Relaxed structures: Cd

In strained Cd, one Cd atom in 36 was replaced by Mg, Sn or Pb. All runs used one cell of 36 atoms, in which the atoms and the lattice normal to the strained plane relaxed.

Cd (P63/mmc), under +2% of biaxial strain in the (0001) plane, relaxed in PBE (Quantum ESPRESSO):
{"group": "P6_3/mmc", "cell": {"a": 3.096, "c": 5.223}, "sites": [["Cd", "2c", "1/3", "2/3", 0.25]]}

Mg substituting for Cd in Cd (P63/mmc), under +2% of biaxial strain in the (0001) plane, 1 in 36, relaxed in PBE (Quantum ESPRESSO):
{"group": "P-6m2", "cell": {"a": 9.288, "c": 10.416}, "sites": [["Cd", "1b", 0, 0, 0.5], ["Cd", "1c", "1/3", "2/3", 0], ["Cd", "1d", "1/3", "2/3", 0.5], ["Cd", "1e", "2/3", "1/3", 0], ["Cd", "1f", "2/3", "1/3", 0.5], ["Cd", "6l", 0.0008, 0.3328, 0], ["Cd", "6m", 0.0002, 0.333, 0.5], ["Cd", "6n", 0.1104, 0.2208, 0.2477], ["Cd", "6n", 0.1109, 0.5555, 0.2505], ["Cd", "6n", 0.4447, 0.2224, 0.25], ["Mg", "1a", 0, 0, 0]]}

Sn substituting for Cd in Cd (P63/mmc), under +2% of biaxial strain in the (0001) plane, 1 in 36, relaxed in PBE (Quantum ESPRESSO):
{"group": "P-6m2", "cell": {"a": 9.288, "c": 10.607}, "sites": [["Cd", "1b", 0, 0, 0.5], ["Cd", "1c", "1/3", "2/3", 0], ["Cd", "1d", "1/3", "2/3", 0.5], ["Cd", "1e", "2/3", "1/3", 0], ["Cd", "1f", "2/3", "1/3", 0.5], ["Cd", "6l", 0.0006, 0.337, 0], ["Cd", "6m", 0.3355, 0.001, 0.5], ["Cd", "6n", 0.1118, 0.2237, 0.2551], ["Cd", "6n", 0.1121, 0.556, 0.2495], ["Cd", "6n", 0.4446, 0.2223, 0.248], ["Sn", "1a", 0, 0, 0]]}

Pb substituting for Cd in Cd (P63/mmc), under +2% of biaxial strain in the (0001) plane, 1 in 36, relaxed in PBE (Quantum ESPRESSO):
{"group": "P-6m2", "cell": {"a": 9.288, "c": 11.08}, "sites": [["Cd", "1b", 0, 0, 0.5], ["Cd", "1c", "1/3", "2/3", 0], ["Cd", "1d", "1/3", "2/3", 0.5], ["Cd", "1e", "2/3", "1/3", 0], ["Cd", "1f", "2/3", "1/3", 0.5], ["Cd", "6l", 0.001, 0.3399, 0], ["Cd", "6m", 0.3348, 0.0009, 0.5], ["Cd", "6n", 0.1118, 0.5559, 0.2487], ["Cd", "6n", 0.112, 0.2241, 0.2573], ["Cd", "6n", 0.4441, 0.222, 0.2465], ["Pb", "1a", 0, 0, 0]]}
